Relaxed structures: Pb2SrCaTe4

In Pb2SrCaTe4, every Te atom was replaced by S or Se. Each began in the structure of Pb2SrCaTe4, and the atoms and the lattice relaxed within its symmetry.

Pb2SrCaS4 (P2/m), relaxed in PBEsol (VASP):
{"group": "P2/m", "cell": {"a": 7.173, "b": 4.142, "c": 7.226, "beta": 109.3}, "sites": [["Ca", "1g", 0.5, 0, 0.5], ["Pb", "1a", 0, 0, 0], ["Pb", "1e", 0.5, 0.5, 0], ["S", "2m", 0.2546, 0, 0.7429], ["S", "2n", 0.2603, 0.5, 0.261], ["Sr", "1f", 0, 0.5, 0.5]]}

Pb2SrCaS4 (P2/m), relaxed in r2SCAN (VASP):
{"group": "P2/m", "cell": {"a": 7.259, "b": 4.191, "c": 7.306, "beta": 109.32}, "sites": [["Ca", "1g", 0.5, 0, 0.5], ["Pb", "1a", 0, 0, 0], ["Pb", "1e", 0.5, 0.5, 0], ["S", "2m", 0.2545, 0, 0.7431], ["S", "2n", 0.2601, 0.5, 0.2609], ["Sr", "1f", 0, 0.5, 0.5]]}

Pb2SrCaSe4 (P2/m), relaxed in PBEsol (VASP):
{"group": "P2/m", "cell": {"a": 7.441, "b": 4.299, "c": 7.491, "beta": 109.33}, "sites": [["Ca", "1g", 0.5, 0, 0.5], ["Pb", "1a", 0, 0, 0], ["Pb", "1e", 0.5, 0.5, 0], ["Se", "2m", 0.2551, 0, 0.7454], ["Se", "2n", 0.2593, 0.5, 0.2585], ["Sr", "1f", 0, 0.5, 0.5]]}

Pb2SrCaSe4 (P2/m), relaxed in r2SCAN (VASP):
{"group": "P2/m", "cell": {"a": 7.531, "b": 4.349, "c": 7.574, "beta": 109.34}, "sites": [["Ca", "1g", 0.5, 0, 0.5], ["Pb", "1a", 0, 0, 0], ["Pb", "1e", 0.5, 0.5, 0], ["Se", "2m", 0.255, 0, 0.7453], ["Se", "2n", 0.2592, 0.5, 0.2586], ["Sr", "1f", 0, 0.5, 0.5]]}
